Relaxed structures: LiFeC2O6

A uniaxial stress strained LiFeC2O6 along [0001]. Positive strain is tensile. The atoms and the rest of the lattice relaxed, so that the only stress is the imposed one.

LiFeC2O6 (R32), -1.5% uniaxial strain along [0001], spin-polarized, relaxed in PBE (VASP):
{"group": "R32", "cell": {"a": 4.64, "c": 15.996}, "sites": [["C", "6c", 0, 0, 0.2542], ["Fe", "3a", 0, 0, 0], ["Li", "3b", 0, 0, 0.5], ["O", "18f", 0.0207, 0.7316, 0.7467]]}

LiFeC2O6 (R32), -0.75% uniaxial strain along [0001], spin-polarized, relaxed in PBE (VASP):
{"group": "R32", "cell": {"a": 4.636, "c": 16.118}, "sites": [["C", "6c", 0, 0, 0.2544], ["Fe", "3a", 0, 0, 0], ["Li", "3b", 0, 0, 0.5], ["O", "18f", 0.0207, 0.7314, 0.7464]]}

LiFeC2O6 (R32), +0.75% uniaxial strain along [0001], spin-polarized, relaxed in PBE (VASP):
{"group": "R32", "cell": {"a": 4.63, "c": 16.362}, "sites": [["C", "6c", 0, 0, 0.255], ["Fe", "3a", 0, 0, 0], ["Li", "3b", 0, 0, 0.5], ["O", "18f", 0.0208, 0.731, 0.7458]]}

LiFeC2O6 (R32), +1.5% uniaxial strain along [0001], spin-polarized, relaxed in PBE (VASP):
{"group": "R32", "cell": {"a": 4.627, "c": 16.484}, "sites": [["C", "6c", 0, 0, 0.2553], ["Fe", "3a", 0, 0, 0], ["Li", "3b", 0, 0, 0.5], ["O", "18f", 0.0208, 0.7308, 0.7455]]}

LiFeC2O6 (R32), +1.5% uniaxial strain along [0001], other dimensions held, spin-polarized, relaxed in PBE (VASP):
{"group": "R32", "cell": {"a": 4.632, "c": 16.484}, "sites": [["C", "6c", 0, 0, 0.2553], ["Fe", "3a", 0, 0, 0], ["Li", "3b", 0, 0, 0.5], ["O", "18f", 0.0214, 0.7314, 0.7455]]}
